Relaxed structures: NiCu3

In NiCu3, every Ni atom was replaced by Al or Pt. Each began in the structure of NiCu3, and the atoms and the lattice relaxed within its symmetry.

NiCu3 (Pmmm), relaxed in PBEsol (our DFT code):
{"group": "Pmmm", "cell": {"a": 2.509, "b": 3.502, "c": 5.019}, "sites": [["Cu", "1a", 0, 0, 0], ["Cu", "2t", 0.5, 0.5, 0.2535], ["Ni", "1c", 0, 0, 0.5]]}

NiCu3 (Pmmm), relaxed in RPBE (VASP):
{"group": "Pmmm", "cell": {"a": 2.588, "b": 3.604, "c": 5.175}, "sites": [["Cu", "1a", 0, 0, 0], ["Cu", "2t", 0.5, 0.5, 0.2544], ["Ni", "1c", 0, 0, 0.5]]}

AlCu3 (Pmmm), relaxed in PBEsol (our DFT code):
{"group": "Pmmm", "cell": {"a": 2.709, "b": 3.406, "c": 5.222}, "sites": [["Al", "1c", 0, 0, 0.5], ["Cu", "1a", 0, 0, 0], ["Cu", "2t", 0.5, 0.5, 0.2447]]}

AlCu3 (Pmmm), relaxed in RPBE (VASP):
{"group": "Pmmm", "cell": {"a": 2.773, "b": 3.51, "c": 5.364}, "sites": [["Al", "1c", 0, 0, 0.5], ["Cu", "1a", 0, 0, 0], ["Cu", "2t", 0.5, 0.5, 0.2471]]}

AlCu3 (Pmmm), relaxed in r2SCAN (our DFT code):
{"group": "Pmmm", "cell": {"a": 2.719, "b": 3.396, "c": 5.259}, "sites": [["Al", "1c", 0, 0, 0.5], ["Cu", "1a", 0, 0, 0], ["Cu", "2t", 0.5, 0.5, 0.2451]]}

PtCu3 (Pmmm), relaxed in RPBE (VASP):
{"group": "Pmmm", "cell": {"a": 2.747, "b": 3.657, "c": 5.342}, "sites": [["Cu", "1a", 0, 0, 0], ["Cu", "2t", 0.5, 0.5, 0.2417], ["Pt", "1c", 0, 0, 0.5]]}

AlCu3 (Pmmm), held on the lattice of NiCu3, relaxed in PBEsol (our DFT code):
{"group": "Pmmm", "cell": {"a": 2.509, "b": 3.502, "c": 5.019}, "sites": [["Al", "1c", 0, 0, 0.5], ["Cu", "1a", 0, 0, 0], ["Cu", "2t", 0.5, 0.5, 0.2466]]}

AlCu3 (Pmmm), held on the lattice of NiCu3, relaxed in RPBE (VASP):
{"group": "Pmmm", "cell": {"a": 2.588, "b": 3.603, "c": 5.175}, "sites": [["Al", "1c", 0, 0, 0.5], ["Cu", "1a", 0, 0, 0], ["Cu", "2t", 0.5, 0.5, 0.248]]}

AlCu3 (Pmmm), held on the lattice of NiCu3, relaxed in r2SCAN (our DFT code):
{"group": "Pmmm", "cell": {"a": 2.517, "b": 3.512, "c": 5.036}, "sites": [["Al", "1c", 0, 0, 0.5], ["Cu", "1a", 0, 0, 0], ["Cu", "2t", 0.5, 0.5, 0.2469]]}
